Relaxed structures: BaZn3Ga4

One point defect at a time was put into BaZn3Ga4: Ga vacancy; Ba vacancy. The perfect cell has 32 atoms. Its lattice was held, and the atoms relaxed.

A neutral Ga vacancy in BaZn3Ga4 (P4/mmm), 32-atom cell, relaxed in r2SCAN:
{"group": "Imm2", "cell": {"a": 8.903, "b": 8.903, "c": 16.319}, "sites": [["Ba", "4c", 0.2474, 0.5, 0.2571], ["Ba", "4c", 0.2481, 0, 0.2482], ["Ga", "2a", 0, 0, 0.0862], ["Ga", "2a", 0, 0, 0.5968], ["Ga", "2a", 0, 0, 0.9212], ["Ga", "2b", 0, 0.5, 0.08], ["Ga", "2b", 0, 0.5, 0.4235], ["Ga", "2b", 0, 0.5, 0.5887], ["Ga", "2b", 0, 0.5, 0.9265], ["Ga", "8e", 0.2434, 0.2497, 0.9183], ["Ga", "8e", 0.2467, 0.2238, 0.579], ["Zn", "4c", 0.1456, 0, 0.4632], ["Zn", "4c", 0.2495, 0.5, 0.507], ["Zn", "4d", 0, 0.2488, 0.3371], ["Zn", "4d", 0, 0.2501, 0.6736], ["Zn", "4d", 0, 0.2519, 0.8327], ["Zn", "4d", 0, 0.2543, 0.1675]]}

A neutral Ga vacancy in BaZn3Ga4 (P4/mmm), 32-atom cell, relaxed in PBEsol:
{"group": "Imm2", "cell": {"a": 8.83, "b": 8.83, "c": 16.175}, "sites": [["Ba", "4c", 0.2468, 0.5, 0.2575], ["Ba", "4c", 0.2493, 0, 0.2478], ["Ga", "2a", 0, 0, 0.0876], ["Ga", "2a", 0, 0, 0.5963], ["Ga", "2a", 0, 0, 0.9201], ["Ga", "2b", 0, 0.5, 0.0814], ["Ga", "2b", 0, 0.5, 0.4223], ["Ga", "2b", 0, 0.5, 0.5892], ["Ga", "2b", 0, 0.5, 0.9262], ["Ga", "8e", 0.2414, 0.2479, 0.9178], ["Ga", "8e", 0.2479, 0.2205, 0.5795], ["Zn", "4c", 0.1451, 0, 0.4602], ["Zn", "4c", 0.2498, 0.5, 0.5081], ["Zn", "4d", 0, 0.2439, 0.3376], ["Zn", "4d", 0, 0.2498, 0.6738], ["Zn", "4d", 0, 0.2516, 0.8308], ["Zn", "4d", 0, 0.2537, 0.1707]]}

A neutral Ba vacancy in BaZn3Ga4 (P4/mmm), 32-atom cell, relaxed in r2SCAN:
{"group": "I4/mmm", "cell": {"a": 8.903, "c": 16.319}, "sites": [["Ba", "2b", 0, 0, 0.5], ["Ba", "4c", 0, 0.5, 0], ["Ga", "16n", 0, 0.2427, 0.166], ["Ga", "16n", 0, 0.255, 0.3357], ["Zn", "4d", 0, 0.5, 0.25], ["Zn", "4e", 0, 0, 0.2584], ["Zn", "16m", 0.2445, 0.2445, 0.0783]]}

A neutral Ba vacancy in BaZn3Ga4 (P4/mmm), 32-atom cell, relaxed in PBEsol:
{"group": "I4/mmm", "cell": {"a": 8.83, "c": 16.175}, "sites": [["Ba", "2b", 0, 0, 0.5], ["Ba", "4c", 0, 0.5, 0], ["Ga", "16n", 0, 0.2435, 0.1654], ["Ga", "16n", 0, 0.255, 0.3366], ["Zn", "4d", 0, 0.5, 0.25], ["Zn", "4e", 0, 0, 0.2582], ["Zn", "16m", 0.2451, 0.2451, 0.0776]]}
